Relaxed structures: WMo

Biaxial strain was applied to WMo in the (100) plane. Positive strain is tensile. The atoms and the rest of the lattice relaxed, so that the only stress is the imposed one.

WMo (Cmmm), -2% biaxial strain in the (100) plane, relaxed in PBEsol (VASP):
{"group": "Cmmm", "cell": {"a": 3.19, "b": 4.353, "c": 4.365}, "sites": [["Mo", "2c", 0, 0.5, 0.5], ["W", "2a", 0, 0, 0]]}

WMo (Cmmm), -1% biaxial strain in the (100) plane, relaxed in PBEsol (VASP):
{"group": "Cmmm", "cell": {"a": 3.165, "b": 4.398, "c": 4.409}, "sites": [["Mo", "2c", 0, 0.5, 0.5], ["W", "2a", 0, 0, 0]]}

WMo (Cmmm), +1% biaxial strain in the (100) plane, relaxed in PBEsol (VASP):
{"group": "Cmmm", "cell": {"a": 3.121, "b": 4.487, "c": 4.498}, "sites": [["Mo", "2c", 0, 0.5, 0.5], ["W", "2a", 0, 0, 0]]}

WMo (Cmmm), +2% biaxial strain in the (100) plane, relaxed in PBEsol (VASP):
{"group": "Cmmm", "cell": {"a": 3.101, "b": 4.531, "c": 4.543}, "sites": [["Mo", "2c", 0, 0.5, 0.5], ["W", "2a", 0, 0, 0]]}

WMo (Cmmm), +2% biaxial strain in the (100) plane, other dimensions held, relaxed in PBEsol (VASP):
{"group": "Cmmm", "cell": {"a": 3.142, "b": 4.531, "c": 4.543}, "sites": [["Mo", "2c", 0, 0.5, 0.5], ["W", "2a", 0, 0, 0]]}
